Relaxed structures: Sr2Ga3

In Sr2Ga3, one Ga atom in 18 (10-fold site) was replaced by Al, Ge or Sn. All runs used one cell of 30 atoms, in which the atoms and the lattice relaxed.

Sr2Ga3 (Fdd2), relaxed in PBEsol:
{"group": "Fdd2", "cell": {"a": 10.369, "b": 15.67, "c": 6.253}, "sites": [["Ga", "8a", 0, 0, 0.773], ["Ga", "16b", 0.0777, 0.3762, 0.9938], ["Sr", "16b", 0.0803, 0.3014, 0.501]]}

Sr2Ga3 (Fdd2), relaxed in HSE06:
{"group": "Fdd2", "cell": {"a": 10.577, "b": 15.824, "c": 6.385}, "sites": [["Ga", "8a", 0, 0, 0.7706], ["Ga", "16b", 0.0787, 0.3753, 0.9932], ["Sr", "16b", 0.0813, 0.3019, 0.5028]]}

Sr2Ga3 (Fdd2), relaxed in HSEsol:
{"group": "Fdd2", "cell": {"a": 10.408, "b": 15.653, "c": 6.302}, "sites": [["Ga", "8a", 0, 0, 0.7694], ["Ga", "16b", 0.0786, 0.3754, 0.9939], ["Sr", "16b", 0.0812, 0.3018, 0.5028]]}

Al substituting for Ga (10-fold site) in Sr2Ga3 (Fdd2), 1 in 18, relaxed in r2SCAN:
30
Lattice="-5.25 -7.9292 -0.0101 -5.227 7.9133 -0.0189 5.2128 0.0133 -9.4911" pbc="T T T"
Sr -0.888 -4.745 -9.476
Ga -2.64 3.948 -9.408
Ga 1.756 1.988 -7.965
Ga -1.949 -1.99 -7.904
Sr 3.434 -0.773 -7.928
Sr -3.492 0.855 -7.912
Ga -0.045 -0.037 -7.816
Ga -0.855 -5.916 -6.391
Sr 0.827 -3.11 -6.322
Al -4.406 -1.979 -6.318
Sr -0.856 3.109 -6.323
Ga -2.668 -3.995 -6.19
Ga -1.691 5.935 -4.867
Ga -3.428 2.008 -4.794
Sr -1.759 -0.782 -4.711
Ga -5.226 0.044 -4.661
Sr 1.78 0.793 -4.725
Ga -0.822 1.979 -3.195
Sr -6.099 3.126 -3.172
Ga -4.45 5.933 -3.214
Sr -4.388 -3.182 -3.128
Ga -2.604 3.992 -3.09
Ga -3.461 -5.961 -1.628
Ga -1.802 -1.989 -1.621
Sr -7.025 -0.849 -1.581
Sr -3.468 0.815 -1.587
Ga -0.011 0.002 -1.464
Ga -4.39 -1.978 -0.075
Ga -6.052 1.946 -0.054
Sr -4.409 4.742 -0.028

Al substituting for Ga (10-fold site) in Sr2Ga3 (Fdd2), 1 in 18, relaxed in PBEsol:
30
Lattice="-5.1917 -7.8567 -0.009 -5.175 7.845 -0.0165 5.1608 0.0104 -9.3797" pbc="T T T"
Sr -0.867 -4.712 -9.376
Ga -2.614 3.924 -9.265
Ga 1.754 1.987 -7.87
Ga -1.894 -1.982 -7.826
Sr 3.391 -0.778 -7.839
Sr -3.445 0.838 -7.837
Ga -0.039 -0.018 -7.69
Ga -0.825 -5.892 -6.309
Sr 0.812 -3.096 -6.26
Al -4.369 -1.947 -6.259
Sr -0.847 3.086 -6.26
Ga -2.625 -3.953 -6.092
Ga -1.724 5.863 -4.786
Sr -1.744 -0.781 -4.668
Sr 1.765 0.796 -4.685
Ga -3.397 1.992 -4.746
Ga -5.179 0.026 -4.564
Ga -0.798 1.947 -3.16
Ga -4.383 5.896 -3.187
Sr -4.352 -3.14 -3.104
Sr -6.025 3.107 -3.143
Ga -2.579 3.939 -3.018
Ga -3.412 -5.883 -1.61
Ga -1.793 -1.982 -1.606
Sr -6.954 -0.826 -1.576
Sr -3.426 0.81 -1.577
Ga -0.005 -0.002 -1.424
Ga -4.375 -1.94 -0.058
Ga -5.985 1.926 -0.056
Sr -4.363 4.71 -0.037

Al substituting for Ga (10-fold site) in Sr2Ga3 (Fdd2), 1 in 18, relaxed in HSE06:
30
Lattice="-5.2965 -7.9372 -0.0075 -5.2728 7.9211 -0.0154 5.2646 0.0129 -9.5779" pbc="T T T"
Sr -0.889 -4.764 -9.564
Ga -2.658 3.957 -9.476
Ga -1.934 -1.995 -7.992
Sr 3.474 -0.79 -7.996
Sr -3.522 0.851 -7.978
Ga 1.785 1.994 -8.037
Ga -0.037 -0.026 -7.871
Ga -0.864 -5.927 -6.45
Sr 0.841 -3.113 -6.376
Al -4.445 -1.985 -6.381
Sr -0.863 3.108 -6.38
Ga -2.683 -3.992 -6.231
Ga -1.718 5.941 -4.905
Sr -1.777 -0.798 -4.759
Sr 1.791 0.803 -4.767
Ga -3.463 2.006 -4.843
Ga -5.27 0.034 -4.682
Sr -4.423 -3.17 -3.159
Ga -0.828 1.981 -3.231
Sr -6.153 3.125 -3.195
Ga -4.482 5.939 -3.247
Ga -2.628 3.99 -3.102
Ga -3.489 -5.963 -1.645
Ga -1.812 -1.988 -1.643
Sr -7.082 -0.853 -1.595
Sr -3.501 0.824 -1.596
Ga -0.007 0.003 -1.463
Ga -4.437 -1.98 -0.073
Ga -6.114 1.953 -0.059
Sr -4.44 4.759 -0.018

Al substituting for Ga (10-fold site) in Sr2Ga3 (Fdd2), 1 in 18, relaxed in HSEsol:
30
Lattice="-5.2119 -7.8518 -0.0082 -5.1952 7.8402 -0.0156 5.1826 0.0103 -9.454" pbc="T T T"
Sr -0.874 -4.71 -9.439
Ga -2.618 3.912 -9.359
Ga -1.91 -1.972 -7.883
Sr 3.418 -0.778 -7.893
Sr -3.466 0.847 -7.882
Ga 1.751 1.973 -7.932
Ga -0.04 -0.03 -7.779
Ga -0.84 -5.871 -6.362
Sr 0.826 -3.082 -6.297
Al -4.376 -1.959 -6.297
Sr -0.855 3.076 -6.297
Ga -2.637 -3.955 -6.158
Ga -3.41 1.986 -4.775
Ga -1.7 5.876 -4.833
Sr -1.747 -0.787 -4.694
Sr 1.763 0.795 -4.709
Ga -5.195 0.04 -4.623
Ga -0.817 1.958 -3.186
Sr -6.06 3.097 -3.154
Ga -4.415 5.882 -3.205
Sr -4.356 -3.139 -3.119
Ga -2.589 3.949 -3.067
Ga -3.434 -5.898 -1.622
Ga -1.789 -1.969 -1.613
Sr -6.971 -0.837 -1.575
Sr -3.446 0.815 -1.579
Ga -0.009 0.002 -1.453
Ga -4.363 -1.956 -0.073
Ga -6.011 1.932 -0.051
Sr -4.374 4.71 -0.026

Ge substituting for Ga (10-fold site) in Sr2Ga3 (Fdd2), 1 in 18, relaxed in r2SCAN:
30
Lattice="-5.2507 -7.8665 0.0021 -5.262 7.8741 -0.0075 5.2516 0.0019 -9.4794" pbc="T T T"
Sr -0.845 -4.771 -9.469
Ga -2.625 3.941 -9.35
Sr 0.844 4.775 -9.428
Ga -1.758 -1.968 -7.988
Ga 1.772 1.969 -7.972
Sr 3.466 -0.81 -7.87
Sr -3.473 0.791 -7.871
Ga 0.006 -0.001 -7.785
Ga -0.779 -5.914 -6.316
Ga -2.607 -3.932 -6.305
Sr 0.846 -3.116 -6.289
Ge -4.468 -1.946 -6.308
Sr -0.852 3.15 -6.314
Sr -1.817 -0.815 -4.761
Ga -3.443 2 -4.778
Ga -1.829 5.904 -4.798
Sr 1.763 0.814 -4.726
Ga -5.273 0 -4.571
Sr -4.407 -3.123 -3.157
Ga -0.853 1.968 -3.229
Ga -4.503 5.938 -3.177
Sr -6.088 3.125 -3.127
Ga -2.647 3.958 -3.036
Ga -3.408 -5.889 -1.608
Ga -1.787 -1.973 -1.619
Sr -7.036 -0.823 -1.574
Sr -3.476 0.805 -1.565
Ga -0.005 0.033 -1.443
Ga -4.421 -1.982 -0.054
Ga -6.078 1.965 -0.038

Ge substituting for Ga (10-fold site) in Sr2Ga3 (Fdd2), 1 in 18, relaxed in PBEsol:
30
Lattice="-5.2 -7.799 0.0014 -5.2028 7.801 -0.0082 5.1954 0.0047 -9.3674" pbc="T T T"
Sr 0.829 4.73 -9.335
Ga -2.599 3.902 -9.217
Ga -1.765 -1.964 -7.881
Ga 1.771 1.968 -7.87
Sr 3.423 -0.808 -7.789
Sr -3.432 0.792 -7.793
Ga 0.004 0 -7.664
Ga -0.781 -5.876 -6.263
Ge -4.421 -1.913 -6.255
Ga -2.59 -3.894 -6.174
Sr 0.827 -3.092 -6.234
Sr -0.832 3.123 -6.248
Sr -1.797 -0.81 -4.709
Sr 1.752 0.808 -4.683
Ga -3.395 1.992 -4.725
Ga -1.823 5.835 -4.739
Ga -5.213 -0.003 -4.502
Ga -0.824 1.932 -3.183
Sr -4.369 -3.093 -3.136
Sr -6.02 3.091 -3.11
Ga -4.441 5.889 -3.15
Ga -2.612 3.915 -2.968
Ga -3.383 -5.823 -1.599
Ga -1.786 -1.973 -1.603
Sr -6.971 -0.814 -1.561
Sr -3.432 0.799 -1.558
Ga -0.006 0.023 -1.399
Ga -4.385 -1.946 -0.058
Sr -6.034 -4.723 -0.002
Ga -6.002 1.93 -0.043

Ge substituting for Ga (10-fold site) in Sr2Ga3 (Fdd2), 1 in 18, relaxed in HSE06:
30
Lattice="-5.2919 -7.8812 -0.0001 -5.2986 7.8857 -0.0088 5.2873 0.0028 -9.5573" pbc="T T T"
Sr -0.86 -4.781 -9.549
Sr 0.847 4.789 -9.506
Ga -2.643 3.94 -9.412
Ga -1.794 -1.969 -8.051
Ga 1.783 1.966 -8.045
Sr 3.496 -0.819 -7.933
Sr -3.505 0.804 -7.934
Ga 0.003 -0.012 -7.842
Ga -0.793 -5.921 -6.375
Ga -2.643 -3.939 -6.352
Ge -4.494 -1.949 -6.363
Sr -0.854 3.15 -6.371
Sr 0.846 -3.11 -6.346
Ga -1.838 5.909 -4.85
Sr -1.834 -0.82 -4.802
Sr 1.774 0.817 -4.767
Ga -3.464 2.012 -4.821
Ga -5.305 -0.003 -4.608
Ga -0.857 1.971 -3.26
Sr -4.439 -3.126 -3.192
Sr -6.135 3.121 -3.157
Ga -4.543 5.951 -3.207
Ga -2.668 3.967 -3.048
Ga -3.435 -5.902 -1.628
Ga -1.807 -1.977 -1.634
Sr -7.085 -0.84 -1.588
Sr -3.5 0.815 -1.581
Ga -0.006 0.034 -1.437
Ga -4.441 -1.991 -0.074
Ga -6.119 1.962 -0.045

Ge substituting for Ga (10-fold site) in Sr2Ga3 (Fdd2), 1 in 18, relaxed in HSEsol:
30
Lattice="-5.2149 -7.7911 -0.0002 -5.2209 7.7952 -0.0094 5.2093 0.0034 -9.4363" pbc="T T T"
Sr -0.847 -4.723 -9.43
Sr 0.833 4.734 -9.387
Ga -2.605 3.896 -9.3
Ga -1.768 -1.947 -7.947
Ga 1.757 1.948 -7.937
Sr 3.443 -0.808 -7.834
Ga 0.003 -0.01 -7.75
Sr -3.454 0.795 -7.835
Ga -0.784 -5.854 -6.296
Ga -2.604 -3.892 -6.269
Sr 0.834 -3.075 -6.267
Ge -4.429 -1.926 -6.285
Sr -0.843 3.113 -6.29
Ga -3.415 1.987 -4.758
Ga -1.809 5.84 -4.788
Sr -1.804 -0.811 -4.741
Sr 1.749 0.806 -4.706
Ga -5.228 -0.001 -4.556
Sr -4.374 -3.092 -3.15
Ga -0.846 1.946 -3.217
Ga -4.475 5.881 -3.166
Sr -6.046 3.085 -3.119
Ga -2.63 3.921 -3.017
Ga -3.384 -5.834 -1.603
Ga -1.781 -1.955 -1.605
Sr -6.983 -0.831 -1.569
Sr -3.451 0.806 -1.561
Ga -0.006 0.034 -1.429
Ga -4.377 -1.963 -0.068
Ga -6.032 1.937 -0.041

Sn substituting for Ga (10-fold site) in Sr2Ga3 (Fdd2), 1 in 18, relaxed in r2SCAN:
30
Lattice="-5.285 -7.882 -0.0142 -5.3048 7.8953 -0.0021 5.2805 -0.0139 -9.5288" pbc="T T T"
Sr -0.878 -4.794 -9.491
Ga -2.657 3.921 -9.417
Ga 1.692 1.964 -8.067
Ga -1.822 -1.997 -8.018
Sr -3.464 0.842 -7.989
Sr 3.439 -0.787 -7.938
Ga -0.023 -0.041 -7.828
Ga -2.546 -4.063 -6.363
Sr 0.843 -3.125 -6.356
Sn -4.463 -1.94 -6.368
Ga -0.687 -5.982 -6.332
Sr -0.905 3.109 -6.319
Sr 1.796 0.841 -4.776
Ga -3.514 1.988 -4.82
Ga -1.91 5.919 -4.788
Sr -1.758 -0.79 -4.733
Ga -5.372 0.039 -4.487
Ga -0.808 1.973 -3.212
Ga -4.463 5.939 -3.232
Sr -4.47 -3.114 -3.138
Sr -6.159 3.146 -3.13
Ga -2.657 3.932 -3.06
Ga -3.5 -5.898 -1.664
Ga -1.85 -1.98 -1.619
Sr -7.082 -0.791 -1.561
Sr -3.498 0.821 -1.606
Ga -0.016 -0.004 -1.475
Ga -4.44 -1.982 -0.068
Ga -6.068 1.987 -0.023
Sr -4.455 4.795 -0.028

Sn substituting for Ga (10-fold site) in Sr2Ga3 (Fdd2), 1 in 18, relaxed in PBEsol:
30
Lattice="-5.2344 -7.8106 -0.0065 -5.2441 7.8171 -0.0093 5.2252 -0.0016 -9.4176" pbc="T T T"
Sr -0.861 -4.74 -9.396
Ga -2.63 3.904 -9.286
Ga -1.796 -1.982 -7.922
Sr 3.384 -0.788 -7.869
Sr -3.423 0.844 -7.905
Ga 1.724 1.976 -7.946
Ga -0.019 -0.013 -7.711
Ga -0.714 -5.946 -6.282
Sr 0.83 -3.105 -6.287
Sn -4.444 -1.892 -6.306
Sr -0.88 3.079 -6.266
Ga -2.53 -3.989 -6.217
Ga -3.45 1.974 -4.764
Sr -1.744 -0.791 -4.697
Sr 1.777 0.833 -4.723
Ga -1.886 5.851 -4.742
Ga -5.315 0.045 -4.405
Ga -0.803 1.94 -3.18
Ga -4.425 5.892 -3.197
Sr -4.423 -3.088 -3.111
Sr -6.081 3.109 -3.123
Ga -2.627 3.896 -2.999
Ga -3.443 -5.824 -1.635
Ga -1.824 -1.976 -1.613
Sr -7.023 -0.792 -1.556
Sr -3.456 0.812 -1.585
Ga -0.009 0.002 -1.431
Ga -4.427 -1.946 -0.062
Ga -6.012 1.953 -0.044
Sr -4.403 4.738 -0.04

Sn substituting for Ga (10-fold site) in Sr2Ga3 (Fdd2), 1 in 18, relaxed in HSE06:
30
Lattice="-5.3245 -7.8988 -0.0087 -5.3388 7.9082 -0.0069 5.3179 -0.0058 -9.606" pbc="T T T"
Sr -0.882 -4.806 -9.574
Ga -2.669 3.943 -9.477
Ga -1.837 -1.994 -8.084
Ga 1.73 1.967 -8.126
Sr 3.465 -0.8 -8.008
Sr -3.495 0.851 -8.041
Ga -0.024 -0.032 -7.886
Ga -0.716 -5.996 -6.39
Ga -2.575 -4.051 -6.399
Sr 0.848 -3.122 -6.399
Sn -4.5 -1.936 -6.414
Sr -0.898 3.112 -6.389
Ga -3.511 2.002 -4.851
Ga -1.904 5.931 -4.851
Sr -1.78 -0.8 -4.782
Sr 1.799 0.844 -4.805
Ga -5.399 0.045 -4.52
Ga -0.843 1.982 -3.26
Sr -4.491 -3.124 -3.167
Sr -6.195 3.14 -3.168
Ga -4.524 5.957 -3.249
Ga -2.679 3.961 -3.072
Ga -3.494 -5.91 -1.664
Ga -1.845 -1.983 -1.642
Sr -7.133 -0.817 -1.579
Sr -3.526 0.825 -1.609
Ga -0.016 0.018 -1.471
Ga -4.476 -1.993 -0.077
Ga -6.13 1.982 -0.041
Sr -4.482 4.801 -0.018

Sn substituting for Ga (10-fold site) in Sr2Ga3 (Fdd2), 1 in 18, relaxed in HSEsol:
30
Lattice="-5.2482 -7.8049 -0.0078 -5.2624 7.8143 -0.0077 5.2416 -0.0047 -9.4861" pbc="T T T"
Sr -0.869 -4.747 -9.454
Ga -2.631 3.897 -9.367
Ga -1.809 -1.971 -7.979
Ga 1.704 1.949 -8.02
Sr 3.412 -0.789 -7.908
Sr -3.443 0.844 -7.945
Ga -0.023 -0.029 -7.796
Ga -0.704 -5.925 -6.31
Ga -2.538 -4.001 -6.316
Sr 0.838 -3.086 -6.321
Sn -4.438 -1.91 -6.338
Sr -0.888 3.075 -6.308
Ga -3.462 1.975 -4.787
Ga -1.877 5.861 -4.785
Sr -1.751 -0.792 -4.721
Sr 1.774 0.836 -4.748
Ga -5.322 0.044 -4.467
Ga -0.83 1.955 -3.214
Ga -4.453 5.887 -3.21
Sr -4.428 -3.086 -3.128
Sr -6.107 3.104 -3.13
Ga -2.641 3.912 -3.04
Ga -3.446 -5.838 -1.642
Ga -1.821 -1.961 -1.616
Sr -7.032 -0.806 -1.557
Sr -3.475 0.817 -1.588
Ga -0.016 0.014 -1.461
Ga -4.413 -1.965 -0.072
Ga -6.042 1.959 -0.037
Sr -4.417 4.745 -0.021
